Relaxed structures: ScGaN2

Hydrostatic pressure was applied to ScGaN2. The atoms and the lattice relaxed at each pressure.

ScGaN2 (P3m1), relaxed in LDA (GPAW):
{"group": "P3m1", "cell": {"a": 3.348, "c": 5.168}, "sites": [["Ga", "1a", 0, 0, 0.4964], ["N", "1a", 0, 0, 0.8756], ["N", "1c", "2/3", "1/3", 0.3931], ["Sc", "1c", "2/3", "1/3", 0.9849]]}

ScGaN2 (P3m1), at 1.5 GPa, relaxed in PBEsol (VASP):
{"group": "P3m1", "cell": {"a": 3.35, "c": 5.212}, "sites": [["Ga", "1a", 0, 0, 0.4979], ["N", "1a", 0, 0, 0.8698], ["N", "1c", "2/3", "1/3", 0.3954], ["Sc", "1c", "2/3", "1/3", 0.9869]]}

ScGaN2 (P3m1), at 1.5 GPa, relaxed in LDA (CP2K):
{"group": "P3m1", "cell": {"a": 3.33, "c": 5.162}, "sites": [["Ga", "1a", 0, 0, 0.4971], ["N", "1a", 0, 0, 0.8714], ["N", "1c", "2/3", "1/3", 0.3952], ["Sc", "1c", "2/3", "1/3", 0.9863]]}

ScGaN2 (P3m1), at 3 GPa, relaxed in PBEsol (VASP):
{"group": "P3m1", "cell": {"a": 3.343, "c": 5.187}, "sites": [["Ga", "1a", 0, 0, 0.4973], ["N", "1a", 0, 0, 0.8701], ["N", "1c", "2/3", "1/3", 0.3959], ["Sc", "1c", "2/3", "1/3", 0.9867]]}

ScGaN2 (P3m1), at 3 GPa, relaxed in LDA (CP2K):
{"group": "P3m1", "cell": {"a": 3.324, "c": 5.138}, "sites": [["Ga", "1a", 0, 0, 0.4965], ["N", "1a", 0, 0, 0.8718], ["N", "1c", "2/3", "1/3", 0.3958], ["Sc", "1c", "2/3", "1/3", 0.9859]]}

ScGaN2 (P3m1), at 6 GPa, relaxed in PBEsol (VASP):
{"group": "P3m1", "cell": {"a": 3.329, "c": 5.139}, "sites": [["Ga", "1a", 0, 0, 0.4962], ["N", "1a", 0, 0, 0.8708], ["N", "1c", "2/3", "1/3", 0.397], ["Sc", "1c", "2/3", "1/3", 0.986]]}

ScGaN2 (P3m1), at 6 GPa, relaxed in LDA (GPAW):
{"group": "P3m1", "cell": {"a": 3.334, "c": 5.031}, "sites": [["Ga", "1a", 0, 0, 0.4927], ["N", "1a", 0, 0, 0.8795], ["N", "1c", "2/3", "1/3", 0.3967], ["Sc", "1c", "2/3", "1/3", 0.9811]]}
